Relaxed structures: Y2HfGeO7

Films of Y2HfGeO7 with (010) faces were cut to different thicknesses. Each has the bulk's composition, and bare surfaces. Indices refer to the conventional cell of the ordered crystal (Cm). The in-plane lattice was held at the bulk's, and all atoms relaxed.

The (010) surface of Y2HfGeO7 (Cm), 4.6 Å film, relaxed in PBEsol (VASP):
11
Lattice="5.2698 0.0001 0 -1.3307 6.7269 0 0 0 16.601" pbc="T T F"
O 3.84 1.519 6.626
Y 3.893 6.655 6.683
O 0.242 5.203 6.821
O 1.043 0.799 8.3
Hf 2.859 1.692 8.3
O 2.091 3.469 8.3
Ge 1.118 4.906 8.3
O 2.543 6.105 8.3
O 0.242 5.203 9.78
Y 3.893 6.655 9.918
O 3.84 1.519 9.975

The (010) surface of Y2HfGeO7 (Cm), 9.3 Å film, relaxed in PBEsol (VASP):
22
Lattice="5.2698 0.0001 0 -1.3307 6.7269 0 0 0 21.2301" pbc="T T F"
O 3.864 1.426 6.535
O 0.315 5.205 6.714
Y 3.843 6.513 6.798
O 2.155 3.503 8.147
Hf 2.842 1.666 8.153
Ge 1.144 4.923 8.215
O 1.08 0.729 8.296
O 2.411 6.218 8.441
O 0.091 4.947 9.64
O 3.919 1.803 9.807
Y 0.001 0.063 10.169
Y -0.665 3.427 11.061
O 3.254 5.167 11.423
O 0.756 1.584 11.59
O 3.077 2.855 12.789
O 0.415 4.092 12.934
Ge 1.81 1.56 13.016
O 2.821 0.14 13.083
Hf 2.177 5.029 13.077
Y 4.508 3.15 14.432
O 0.98 1.842 14.516
O 3.198 4.79 14.695

The (010) surface of Y2HfGeO7 (Cm), 13.9 Å film, relaxed in PBEsol (VASP):
33
Lattice="5.2698 0.0001 0 -1.3307 6.7269 0 0 0 25.8592" pbc="T T F"
O 3.876 1.397 6.528
O 0.303 5.151 6.758
Y 3.845 6.472 6.781
Hf 2.857 1.641 8.147
O 2.189 3.483 8.144
Ge 1.161 4.889 8.247
O 1.09 0.707 8.265
O 2.424 6.199 8.431
O 0.131 4.918 9.691
O 3.91 1.775 9.822
Y 0.035 0.065 10.132
Y 4.569 3.397 11.109
O 3.2 5.15 11.312
O 0.811 1.646 11.481
O 2.746 0.159 12.93
Ge 1.817 1.641 12.93
O 3.036 2.954 12.93
O 0.421 4.042 12.93
Hf 2.108 5.055 12.93
O 0.811 1.646 14.378
O 3.2 5.15 14.547
Y 4.569 3.397 14.751
Y 0.035 0.065 15.727
O 3.91 1.775 16.037
O 0.131 4.918 16.168
O 2.424 6.199 17.428
O 1.09 0.707 17.594
Ge 1.161 4.889 17.612
Hf 2.857 1.641 17.712
O 2.189 3.483 17.715
O 0.303 5.151 19.102
Y 3.845 6.472 19.079
O 3.876 1.397 19.331
